Trigonal Y2TlGaO6 from first principles

This crystal was modelled from YInO3 (R32; itself made from In2O3 by substitution) by replacing 50% of the In by Ga in an ordered pattern, then replacing In by Tl.

Structure relaxed by r2SCAN in the program VASP. Also run on that structure: the hybrid PBE0 (VASP). Relaxed separately: PBEsol (VASP) and the machine-learned potential MACE-MPA-0.

Computing times, on virtual CPUs of a shared Intel Xeon server
Method | k-points | One run
r2SCAN (VASP) | 5×5×5 | 5 min on 1 CPU
PBEsol (VASP) | 5×5×5 | 2.1 min on 1 CPU
mBJ (VASP) | 5×5×5 | 4.5 min on 1 CPU
PBE0 (VASP) | 3×3×3 | 4.1 min on 6 CPUs
MACE-MPA-0 | n/a | under 1 s on 1 CPU
One run is the wall time to compute the 10-atom cell from scratch, at fixed geometry with those k-points, plus any analysis of its bands, orbitals and charges, which differs between methods.

Spin-orbit coupling is left out of the properties listed below, though the crystal holds Tl.

The crystal is trigonal, R3 (No. 146, hexagonal axes), with a = 5.556 Å, c = 14.761 Å. Its sites are O 9b (0.3139, 0.3749, 0.1755), 9b (0.3816, 0.0013, 0.3328); Y 3a (0, 0, 0.8886), 3a (0, 0, 0.1075); Ga 3a (0, 0, 0.5973); Tl 3a (0, 0, 0.3818). Y has 6 O at 2.18 to 2.38 Å; Tl has 6 O at 2.24 to 2.45 Å; Ga has 6 O at 2.01 to 2.04 Å.

Property | Method and value
Band gap (eV) | r2SCAN gives 2.00, PBE0 gives 3.65, PBEsol gives 1.60
Formation energy (eV/atom) | r2SCAN gives −2.611, PBEsol gives −2.444, MACE-MPA-0 gives −2.476
Volume per atom (Å³) | r2SCAN gives 13.15, PBEsol gives 13.03, MACE-MPA-0 gives 13.57
Bulk modulus (GPa) | MACE-MPA-0 gives 137
Harmonic-mean electron mass (m_e) | r2SCAN gives 0.385, PBEsol gives 0.341
Harmonic-mean hole mass (m_e) | r2SCAN gives 2.02

In r2SCAN the gap is indirect; the valence edge is mainly O p.

At 0 K, MACE-MPA-0 finds no imaginary vibration in a supercell of 80 atoms.